Relaxed structures: Al3Ag

Films of Al3Ag with (111) faces were cut to different thicknesses. Each has the bulk's composition, and bare surfaces. The in-plane lattice was held at the bulk's, and all atoms relaxed.

The (111) surface of Al3Ag (Pm-3m), 4.7 Å film, relaxed in PBEsol (VASP):
8
Lattice="5.7049 0 0 -2.8525 4.9406 0 0 0 15.329" pbc="T T F"
Al 0 1.642 6.464
Ag 2.852 1.647 6.487
Al -1.431 4.12 6.464
Al 1.431 4.12 6.464
Ag 0 3.294 8.842
Al 1.422 0.821 8.865
Al 4.283 0.821 8.865
Al 2.852 3.299 8.865

The (111) surface of Al3Ag (Pm-3m), 7.0 Å film, relaxed in PBEsol (VASP):
12
Lattice="5.7049 0 0 -2.8525 4.9406 0 0 0 17.658" pbc="T T F"
Ag 2.852 1.647 6.455
Al 0 1.655 6.461
Al -1.419 4.113 6.461
Al 1.419 4.113 6.461
Al 1.426 0.823 8.829
Al 4.279 0.823 8.829
Ag 0 3.294 8.829
Al 2.852 3.294 8.829
Ag 0 0 11.203
Al -1.419 2.474 11.197
Al 1.419 2.474 11.197
Al 0 4.932 11.197

The (111) surface of Al3Ag (Pm-3m), 9.3 Å film, relaxed in PBEsol (VASP):
16
Lattice="5.7049 0 0 -2.8525 4.9406 0 0 0 19.9871" pbc="T T F"
Ag 2.852 1.647 6.429
Al 0 1.663 6.499
Al -1.412 4.109 6.499
Al 1.412 4.109 6.499
Al 1.423 0.822 8.817
Al 4.281 0.822 8.817
Al 2.852 3.297 8.817
Ag 0 3.294 8.884
Ag 0 0 11.103
Al -1.423 2.472 11.17
Al 1.423 2.472 11.17
Al 0 4.937 11.17
Al 0 1.631 13.488
Al -1.44 4.125 13.488
Al 1.44 4.125 13.488
Ag 2.852 1.647 13.558

The (111) surface of Al3Ag (Pm-3m), 11.6 Å film, relaxed in PBEsol (VASP):
20
Lattice="5.7049 0 0 -2.8525 4.9406 0 0 0 22.3161" pbc="T T F"
Ag 2.852 1.647 6.421
Al 0 1.663 6.497
Al -1.413 4.109 6.497
Al 1.413 4.109 6.497
Al 1.427 0.824 8.828
Al 4.277 0.824 8.828
Al 2.852 3.292 8.828
Ag 0 3.294 8.867
Ag 0 0 11.158
Al 2.852 0 11.158
Al -1.426 2.47 11.158
Al 1.426 2.47 11.158
Ag 2.852 1.647 13.449
Al 0 1.648 13.488
Al -1.425 4.116 13.488
Al 1.425 4.116 13.488
Al 1.44 0.831 15.82
Al 4.265 0.831 15.82
Al 2.852 3.278 15.82
Ag 0 3.294 15.895
